Relaxed structures: CuInSe2

The crystal structure of CuInSe2 was changed from I-42d to P-4m2 or P3m1. The composition was held, and the atoms and the lattice relaxed within each structure's symmetry.

CuInSe2 (I-42d), relaxed in LDA (ABINIT):
{"group": "I-42d", "cell": {"a": 5.698, "c": 11.461}, "sites": [["Cu", "4a", 0, 0, 0], ["In", "4b", 0, 0, 0.5], ["Se", "8d", 0.2145, 0.75, 0.125]]}

CuInSe2 (P-4m2), relaxed in LDA (ABINIT):
{"group": "P-4m2", "cell": {"a": 4.052, "c": 5.672}, "sites": [["Cu", "1a", 0, 0, 0], ["In", "1c", 0.5, 0.5, 0.5], ["Se", "2g", 0, 0.5, 0.2152]]}

CuInSe2 (P3m1), relaxed in LDA (ABINIT):
{"group": "P3m1", "cell": {"a": 4.014, "c": 6.655}, "sites": [["Cu", "1a", 0, 0, 0.9964], ["In", "1b", "1/3", "2/3", 0.4429], ["Se", "1a", 0, 0, 0.632], ["Se", "1b", "1/3", "2/3", 0.0641]]}
